Relaxed structures: Si5GeSn4

The amount of Sb in Si5GeSn4 was varied, by putting it in place of one Sn atom (next to 2 Ge and 2 Si) in cells of 20 and 10 atoms. In each cell the atoms and the lattice relaxed.

Si5GeSn4 (Cm), relaxed in PBE (VASP):
{"group": "Cm", "cell": {"a": 21.869, "b": 4.186, "c": 5.971, "beta": 105.38}, "sites": [["Ge", "2a", 0.3959, 0, 0.8726], ["Si", "2a", 0.2116, 0, 0.6942], ["Si", "2a", 0.3014, 0, 0.5423], ["Si", "2a", 0.3025, 0.5, 0.3302], ["Si", "2a", 0.4898, 0, 0.7268], ["Si", "2a", 0.4967, 0.5, 0.5236], ["Sn", "2a", 0.092, 0.5, 0.0717], ["Sn", "2a", 0.1009, 0, 0.3871], ["Sn", "2a", 0.2089, 0.5, 0.9511], ["Sn", "2a", 0.4003, 0.5, 0.1506]]}

Si5GeSn4 (Cm), relaxed in vdW-DF-C09 (SIESTA):
{"group": "Cm", "cell": {"a": 21.79, "b": 4.173, "c": 5.941, "beta": 105.35}, "sites": [["Ge", "2a", 0.3957, 0, 0.8734], ["Si", "2a", 0.2115, 0, 0.6948], ["Si", "2a", 0.3016, 0, 0.5415], ["Si", "2a", 0.3028, 0.5, 0.33], ["Si", "2a", 0.4896, 0, 0.7265], ["Si", "2a", 0.4968, 0.5, 0.5232], ["Sn", "2a", 0.0919, 0.5, 0.0719], ["Sn", "2a", 0.101, 0, 0.3868], ["Sn", "2a", 0.2086, 0.5, 0.9522], ["Sn", "2a", 0.4004, 0.5, 0.1497]]}

Sb substituting for Sn (next to 2 Ge and 2 Si) in Si5GeSn4 (Cm), 12.5% Sb, relaxed in r2SCAN (VASP):
20
Lattice="1.6216 -4.2271 -5.6045 1.6229 4.2272 -5.604 9.2729 -2.1119 5.5892" pbc="T T T"
Sb 4.852 -0.001 -9.271
Si 2.446 0.001 -8.187
Si 6.379 0.003 -7.123
Si 2.247 -2.13 -7.045
Si 2.252 2.127 -7.045
Si 6.056 -2.124 -5.971
Ge 3.761 -2.06 -5.164
Ge 3.758 2.057 -5.162
Sn 10.046 -2.109 -4.6
Si 7.479 -2.097 -4.093
Sn 3.209 -0.003 -3.605
Sn 7.102 -4.222 -2.659
Si 0.812 -0.002 -2.609
Sn 7.103 0 -2.628
Si 4.756 0.003 -1.52
Sn 9.064 -4.213 -0.637
Sn 9.073 -0.01 -0.625
Si 4.427 -2.099 -0.366
Sn 8.397 -2.115 1.014
Si 5.84 -2.124 1.517

Sb substituting for Sn (next to 2 Ge and 2 Si) in Si5GeSn4 (Cm), 12.5% Sb, relaxed in PBE (VASP):
20
Lattice="1.646 -4.234 -5.6813 1.6519 4.2546 -5.6948 9.3735 -2.1247 5.6615" pbc="T T T"
Sb 4.915 0.022 -9.4
Si 2.484 0.011 -8.312
Si 6.466 0.015 -7.241
Si 2.28 -2.125 -7.143
Si 2.288 2.148 -7.147
Si 6.14 -2.118 -6.056
Ge 3.817 -2.059 -5.247
Ge 3.816 2.076 -5.246
Sn 10.168 -2.1 -4.675
Si 7.574 -2.093 -4.167
Sn 3.246 0.008 -3.652
Sn 7.183 -4.226 -2.706
Si 0.821 0.001 -2.652
Sn 7.189 0.011 -2.676
Si 4.818 0.006 -1.553
Sn 9.17 -4.228 -0.659
Sn 9.183 -0.008 -0.648
Si 4.483 -2.106 -0.366
Sn 8.489 -2.122 1.023
Si 5.907 -2.134 1.53

Sb substituting for Sn (next to 2 Ge and 2 Si) in Si5GeSn4 (Cm), 12.5% Sb, relaxed in vdW-DF-C09 (SIESTA):
20
Lattice="1.6348 -4.2641 -5.6298 1.6327 4.2536 -5.6223 9.3149 -2.1268 5.6021" pbc="T T T"
Sb 4.877 -0.01 -9.31
Si 2.46 -0.006 -8.213
Si 6.412 -0.003 -7.151
Si 2.271 -2.153 -7.081
Si 2.273 2.133 -7.072
Si 6.096 -2.146 -6.011
Ge 3.791 -2.075 -5.181
Ge 3.785 2.063 -5.171
Sn 10.1 -2.129 -4.633
Si 7.522 -2.116 -4.115
Sn 3.219 -0.01 -3.615
Sn 7.138 -4.26 -2.682
Si 0.808 -0.005 -2.616
Sn 7.138 -0.01 -2.637
Si 4.779 0 -1.522
Sn 9.114 -4.242 -0.654
Sn 9.121 -0.015 -0.629
Si 4.452 -2.12 -0.383
Sn 8.428 -2.137 1.008
Si 5.862 -2.145 1.522

Sb substituting for Sn (next to 2 Ge and 2 Si) in Si5GeSn4 (Cm), 25% Sb, relaxed in r2SCAN (VASP):
10
Lattice="0 4.3012 0 -1.6075 0 5.5614 9.1959 2.1506 5.5486" pbc="T T T"
Sb 1.578 4.301 1.964
Si -0.824 4.301 3.037
Si -0.979 2.151 4.103
Si 3.103 4.301 4.095
Sn 7.379 4.301 4.937
Si 2.805 2.151 5.164
Ge 0.519 2.151 5.999
Sn 6.747 2.151 6.553
Si 4.197 2.151 7.064
Sn 3.821 4.301 8.475

Sb substituting for Sn (next to 2 Ge and 2 Si) in Si5GeSn4 (Cm), 25% Sb, relaxed in PBE (VASP):
10
Lattice="0 4.3358 0 -1.6232 0 5.6184 9.27 2.1679 5.601" pbc="T T T"
Sb 1.588 4.336 1.992
Si -0.835 4.336 3.073
Si -0.985 2.168 4.142
Si 3.125 4.336 4.142
Sn 7.441 4.336 4.978
Si 2.831 2.168 5.214
Ge 0.524 2.168 6.06
Sn 6.8 2.168 6.618
Si 4.226 2.168 7.129
Sn 3.843 4.336 8.554

Sb substituting for Sn (next to 2 Ge and 2 Si) in Si5GeSn4 (Cm), 25% Sb, relaxed in vdW-DF-C09 (SIESTA):
10
Lattice="0 4.3395 0 -1.612 0 5.5706 9.235 2.1697 5.5617" pbc="T T T"
Sb 1.58 4.339 1.968
Si -0.833 4.339 3.05
Si -0.971 2.17 4.103
Si 3.11 4.339 4.113
Sn 7.415 4.339 4.945
Si 2.821 2.17 5.162
Ge 0.528 2.17 6.02
Sn 6.777 2.17 6.562
Si 4.214 2.17 7.079
Sn 3.836 4.339 8.491
